Relaxed structures: W3MoSe4Te4

The amount of Bi in W3MoSe4Te4 was varied, by putting it in place of one Te atom (next to 1 Mo and 2 W) in cells of 24 and 12 atoms. In each cell the atoms and the lattice relaxed.

Bi substituting for Te (next to 1 Mo and 2 W) in W3MoSe4Te4 (Pmm2), 12.5% Bi, relaxed in PBE+D3(BJ) (GPAW):
24
Lattice="-5.8571 -0.0082 3.3738 -5.8571 -0.0082 -3.3738 -0.0189 -13.4499 0" pbc="T T T"
Se -4.961 -11.809 -1.682
Te -6.746 -8.556 -1.692
W -4.748 -6.714 -1.681
Te -6.756 -4.885 -1.688
Se -4.943 -1.721 -1.685
W -6.828 -0.052 -1.631
Te -2.057 -11.679 0
Bi -7.958 -11.42 0
Se -9.711 -8.397 0
Se -3.849 -8.405 0
W -7.808 -6.725 0
W -1.959 -6.713 0
Se -9.71 -5.043 0
Se -3.853 -5.026 0
Te -7.912 -1.893 0
Te -2.028 -1.834 0
Mo -9.893 -0.057 0
Mo -4.061 -0.029 0
W -6.828 -0.052 1.631
Se -4.961 -11.809 1.682
Te -6.746 -8.556 1.692
W -4.748 -6.714 1.681
Te -6.756 -4.885 1.688
Se -4.943 -1.721 1.685

Bi substituting for Te (next to 1 Mo and 2 W) in W3MoSe4Te4 (Pmm2), 25% Bi, spin-polarized, relaxed in PBE+D3(BJ) (GPAW):
12
Lattice="0 0 3.3321 -5.8594 -0.0248 0 -0.0565 -13.6734 0" pbc="T T T"
Bi -2.167 -11.637 0
Se -3.836 -8.503 0
W -1.946 -6.812 0
Se -3.845 -5.125 0
Te -2.059 -1.932 0
Mo -4.062 -0.096 0
Se -5.043 -12.093 1.666
Te -0.868 -8.652 1.666
W -4.745 -6.816 1.666
Te -0.892 -4.961 1.666
Se -4.972 -1.787 1.666
W -1.003 -0.102 1.666
